Computed properties of TaNb6C7 (R-3m)

This crystal was modelled from TaNb6N7 (R-3m; itself made from NbN by substitution) by replacing N by C.

Structure relaxed by PBE in a DFT program. Relaxed separately: the machine-learned potential PET-MAD-S 1.6.

Computing times, on virtual CPUs of a shared Intel Xeon (Granite Rapids) server
Method | k-points | One run
PBE | 11×11×11 | 3.8 min on 1 CPU
r2SCAN+SOC | 11×11×11 | 12 min on 4 CPUs
PET-MAD-S 1.6 | n/a | under 1 s on 1 CPU
One run is the wall time to compute the 14-atom cell from scratch, at fixed geometry with those k-points, plus any analysis of its bands, orbitals and charges, which differs between methods.

The density of states is a broadened average over interpolated bands, and can be 20% or more from the value at the Fermi level itself. The formation energy's elemental references include diamond-cubic C.

The crystal is trigonal (R-3m). Its primitive cell in POSCAR format:
TaNb6C7
1.0
3.1697 0 0
-1.5849 -2.7451 0
0 1.83 -18.1284
C Nb Ta
7 6 1
Direct
0.1432 0.2864 0.4296
0.8568 0.7136 0.5704
0.5714 0.1428 0.7142
0.2857 0.5714 0.857
0 0 0
0.7143 0.4286 0.143
0.4286 0.8572 0.2858
0.2144 0.4287 0.6431
0.9284 0.8569 0.7853
0.6429 0.2858 0.9287
0.3571 0.7142 0.0713
0.0716 0.1431 0.2147
0.7856 0.5713 0.3569
0.5 0 0.5

At 0 K, PET-MAD-S 1.6 finds it unstable, with imaginary vibration in a supercell of 56 atoms (down to 84i cm⁻¹).

Formation energy (eV/atom): PBE gives −0.622, PET-MAD-S 1.6 gives −0.695
Volume per atom (Å³): PBE gives 11.27, PET-MAD-S 1.6 gives 11.33
Bulk modulus (GPa): PET-MAD-S 1.6 gives 225
Density of states within 0.4 eV of E_F (states/eV per atom): PBE gives 0.37

It has no band gap in PBE, and the states at the Fermi level are mainly Nb d.